Computed properties of CrNi3 (P63/mmc)

CrNi3 was built from CrCo3 (P63/mmc) by replacing Co by Ni.

Method
Structure relaxed by PBEsol in the program VASP. Also run on that structure: v2-sregTM (VASP). Relaxed separately: the machine-learned potential MACE-MPA-0 and r2SCAN (VASP).

Computing times, on virtual CPUs of a shared Intel Xeon server
Method | k-points | One run
PBEsol (VASP) | 8×8×9 | not given
v2-sregTM (VASP) | 8×8×9 | not given
r2SCAN (VASP) | 8×8×9 | not given
MACE-MPA-0 | n/a | under 1 s on 1 CPU
PBEsol+DMFT (w2dynamics) | 12×12×12 | 9.9 min on 8 CPUs
One run is the wall time to compute the 8-atom cell from scratch, at fixed geometry with those k-points, plus any analysis of its bands, orbitals and charges, which differs between methods. DMFT's k-points and times are for primitive cells, which can have fewer atoms, and one run covers its bands and all the iterations of its loop.

v2-sregTM is a simplified and regularised form of Tao and Mo's meta-GGA. The density of states is a broadened average over interpolated bands, and can be 20% or more from the value at the Fermi level itself. Bulk CrNi3 was computed with parallel spins. At its relaxed geometry under PBEsol, the lower of two antiparallel starts ends about 25 meV per magnetic atom lower, so the moment, gap and stability given are not the ground state's.

Structure
The crystal is hexagonal (P63/mmc). Its primitive cell in JSON:
{"lattice_angstrom": [[4.9448, 0.0, 0.0], [-2.4724, 4.2824, 0.0], [0.0, 0.0, 4.0094]], "species": ["Cr", "Cr", "Ni", "Ni", "Ni", "Ni", "Ni", "Ni"], "fractional": [[0.3333, 0.6667, 0.25], [0.6667, 0.3333, 0.75], [0.8341, 0.6682, 0.25], [0.1659, 0.3318, 0.75], [0.1659, 0.8341, 0.75], [0.8341, 0.1659, 0.25], [0.3318, 0.1659, 0.25], [0.6682, 0.8341, 0.75]]}

Properties
Property | PBEsol | MACE-MPA-0 | v2-sregTM | r2SCAN
Formation energy (eV/atom) | 0.004 | −0.014 | n/a | 0.054
Spin moment per atom (μB) | 0.50 | n/a | 0.51 | 0.53
Volume per atom (Å³) | 10.61 | 11.17 | n/a | 10.96
Bulk modulus (GPa) | n/a | 193 | n/a | n/a
Density of states at E_F (states/eV per atom) | 1.27 | n/a | 1.16 | 1.23

It has no band gap in PBEsol, and the states at the Fermi level are mainly Ni d and Cr d. Dynamical mean-field theory (PBEsol+DMFT in w2dynamics; U = 4.5 eV and J = 0.7 eV on Cr d; U = 8.5 eV and J = 0.93 eV on Ni d) describes the paramagnet at 600 K. Such results depend on U and J. The paramagnet is a metal whose carriers scatter strongly off the large moments of Cr, so no mass enhancement is given. It has unscreened d moments of up to 2.1 μB.

Stability
At 0 K, MACE-MPA-0 finds no imaginary vibration in a supercell of 64 atoms.